Mg2Pd2TeSeO12 (C2)

Mg2Pd2TeSeO12 was built from CaPdSeO6 (P312) by replacing 50% of the Se by Te in an ordered pattern, then replacing Ca by Mg.

Method
HSE06: hybrid DFT (our DFT code), gave the structure
r2SCAN: meta-GGA DFT (our DFT code), relaxed for itself
MACE-MPA-0: machine-learned potential, relaxed for itself

Computing times, on virtual CPUs of a shared AMD EPYC server
Method | k-points | One run
HSE06 (our DFT code) | 5×3×3 | 2.3 min on 2 CPUs
r2SCAN (our DFT code) | 5×3×3 | 1.9 min on 1 CPU
r2SCAN+rVV10 (our DFT code) | 5×3×3 | 69 s on 1 CPU
TASK (VASP) | 5×3×3 | not given
HSE03 (our DFT code) | 4×3×3 | 2.2 min on 2 CPUs
MACE-MPA-0 | n/a | under 1 s on 1 CPU
One run is the wall time to compute the 18-atom cell from scratch, at fixed geometry with those k-points, plus any analysis of its bands, orbitals and charges, which differs between methods. Semilocal runs correct the energies, forces and stresses of HSE03 (our DFT code) for a coarse k-mesh, and a single run's time leaves them out.

Spin-orbit coupling is left out of the properties listed below, though the crystal holds Te.

Properties
Property | HSE06 | r2SCAN | MACE-MPA-0
Band gap (eV) | 3.47 | 1.95 | n/a
Formation energy (eV/atom) | −1.086 | −1.234 | −1.255
Volume per atom (Å³) | 10.81 | 10.87 | 11.46
Bulk modulus (GPa) | n/a | n/a | 110
Harmonic-mean electron mass (m_e) | 1.807 | 1.897 | n/a

In HSE06 the gap is indirect.

Stability
At 0 K, PBEsol in our DFT code finds no imaginary vibration at the zone centre.

Structure
The crystal is monoclinic (C2). Its primitive cell in POSCAR format:
Mg2Pd2TeSeO12
1.0
4.9727 0 -0.0096
-2.4955 4.3102 4.5434
-2.4955 -4.3102 4.5434
O Mg Te Se Pd
12 2 1 1 2
Direct
0.716 0.3663 0.3646
0.2219 0.8772 0.8461
0.1884 0.5415 0.1911
0.6611 0.0327 0.6902
0.6994 0.6909 0.0417
0.2001 0.1729 0.5484
0.8006 0.4583 0.8091
0.2999 0.9516 0.3271
0.784 0.1354 0.1337
0.2781 0.6539 0.6228
0.3116 0.3089 0.9585
0.8389 0.8098 0.4673
0.993 0.0012 0.0001
0.507 0.4999 0.4988
0.75 0.4154 0.0846
0.25 0.9177 0.5823
0.25 0.59 0.91
0.75 0.0765 0.4235